Relaxed structures from a DFT study of H on O's site in PbZrO3 (Pbam)

They can include metastable forms and reference structures, such as a clean host or a free molecule. Learned potentials proposed many of the starting structures, and made any amorphous part.

A periodic cell (48 O, 16 Pb and 16 Zr atoms), relaxed in DD-RSH-CAM:
80
Lattice="-5.9157 0 8.2202 5.9157 0 8.2202 0 11.8259 0" pbc="T T T"
O -0.008 0.007 1.718
Zr 1.418 4.499 2.034
Zr -1.409 7.342 2.034
O 0.217 2.821 2.099
O -0.019 5.905 2.116
O -0.231 9.013 2.083
O -1.225 1.477 4.107
Pb 1.151 1.826 4.068
O 1.638 4.159 4.115
Pb -1.881 4.415 4.069
O -1.655 7.668 4.11
Pb -1.164 9.992 4.123
O 1.208 10.347 4.114
Pb 1.859 7.398 4.183
O -2.959 5.908 5.831
O 2.954 5.918 5.805
Zr -1.556 1.419 6.14
Zr 4.364 1.418 6.147
O 0.018 5.931 6.087
O -0.232 9.005 6.135
Zr -4.378 10.393 6.141
Zr 1.529 10.408 6.146
O -2.974 0.001 6.22
O 0.205 2.827 6.159
O -2.754 3.081 6.205
O 3.182 3.101 6.194
Zr 1.4 4.479 6.19
Zr -1.43 7.323 6.184
O -3.173 8.746 6.22
O 2.711 8.718 6.179
O 2.956 11.82 6.237
O -0.007 -0.001 6.509
Pb -4.834 1.494 8.216
Pb 1.064 1.503 8.209
O -1.325 1.74 8.221
O 4.59 1.756 8.221
Pb -1.817 4.069 8.218
Pb 4.112 4.086 8.218
O 1.745 4.449 8.221
O -4.193 4.455 8.221
O -1.738 7.377 8.22
O 4.162 7.386 8.22
Pb 1.784 7.741 8.222
Pb -4.105 7.758 8.22
O -4.611 10.084 8.22
O 1.306 10.07 8.22
Pb -1.094 10.298 8.222
Pb 4.838 10.327 8.219
O -0.01 11.821 9.936
O -2.975 0.004 10.222
O -2.751 3.083 10.242
Zr 1.398 4.479 10.249
O -3.17 8.748 10.219
O 2.956 11.82 10.208
Zr -1.553 1.418 10.299
Zr 4.364 1.417 10.292
O 0.204 2.828 10.292
O 3.185 3.104 10.251
Zr -1.43 7.325 10.257
O 2.712 8.718 10.261
O -0.23 9.003 10.304
Zr -4.378 10.395 10.299
Zr 1.53 10.411 10.294
O 0.016 5.929 10.354
O -2.96 5.907 10.612
O 2.954 5.918 10.638
O -1.226 1.477 12.335
O 1.64 4.159 12.326
Pb 1.859 7.399 12.263
O -1.654 7.668 12.331
Pb -1.164 9.991 12.317
O 1.208 10.345 12.326
Pb 1.15 1.828 12.364
Pb -1.882 4.413 12.357
O 0.216 2.821 14.345
O -0.016 5.907 14.326
Zr 1.419 4.498 14.405
Zr -1.409 7.34 14.407
O -0.233 9.014 14.358
O -0.008 0.007 14.724

A periodic cell (1 H, 47 O, 16 Pb and 16 Zr atoms, net moment 1 μB), relaxed in HSE06:
80
Lattice="-5.9157 0 8.2202 5.9157 0 8.2202 0 11.8259 0" pbc="T T T"
O -0.113 8.963 1.689
O 0.159 2.836 1.852
Zr 1.404 4.457 2.046
Zr -1.402 7.38 2.038
Zr 1.495 10.344 2.14
O 0.01 5.922 2.166
O -0.028 11.808 2.307
O -1.348 1.754 4.138
O 1.628 4.096 4.104
Pb -1.851 4.467 4.069
Pb 1.858 7.411 4.104
O -1.559 7.688 4.076
O 1.29 10.048 4.12
Pb 1.075 1.535 4.208
Pb -1.163 10.309 4.312
O -2.91 5.867 5.803
O 2.973 5.892 5.805
O -0.02 11.812 5.838
O 2.907 0.033 6.04
Zr 4.352 1.464 6.14
O 0.025 5.931 6.067
O -2.964 11.761 6.144
Zr -1.582 1.45 6.193
Zr 1.409 4.456 6.162
Zr -1.42 7.361 6.157
O -3.159 8.688 6.161
Zr 1.56 10.361 6.196
O 0.195 2.793 6.342
O 3.134 3.099 6.345
O 2.748 8.708 6.335
O -0.236 9.054 6.298
O -2.797 3.053 6.435
O -1.163 1.167 8.224
O 4.632 1.29 8.218
Pb -4.826 1.546 8.239
Pb 1.177 1.559 8.229
Pb 4.133 4.305 8.234
Pb -1.846 4.354 8.224
O -4.154 4.72 8.22
O 1.77 4.714 8.219
O 4.086 7.042 8.222
O -1.753 7.277 8.222
Pb 1.787 7.422 8.23
Pb -4.168 7.642 8.231
H -4.154 9.988 8.215
Pb -1.213 10.26 8.234
Pb 4.795 10.401 8.237
O 1.165 10.601 8.226
O -2.805 3.05 9.997
O 0.182 2.804 10.079
O 3.126 3.089 10.086
O 2.75 8.705 10.111
O -0.227 9.048 10.133
Zr -1.58 1.456 10.259
Zr 4.349 1.452 10.307
Zr 1.406 4.451 10.286
Zr -1.414 7.365 10.296
O -3.158 8.687 10.27
Zr 1.556 10.354 10.26
O -2.956 11.759 10.293
O 2.898 0.033 10.402
O 0.028 5.932 10.366
O -2.913 5.868 10.639
O 2.986 5.883 10.625
O -0.02 11.814 10.622
Pb -1.156 10.338 12.177
Pb 1.076 1.507 12.276
O -1.359 1.778 12.303
O 1.628 4.107 12.336
Pb 1.857 7.426 12.348
O 1.292 10.033 12.331
Pb -1.842 4.461 12.383
O -1.56 7.682 12.369
O -0.031 11.814 14.044
O -0.001 5.914 14.278
Zr 1.487 10.342 14.325
Zr 1.401 4.457 14.396
Zr -1.404 7.382 14.409
O 0.171 2.826 14.585
O -0.12 8.964 14.744
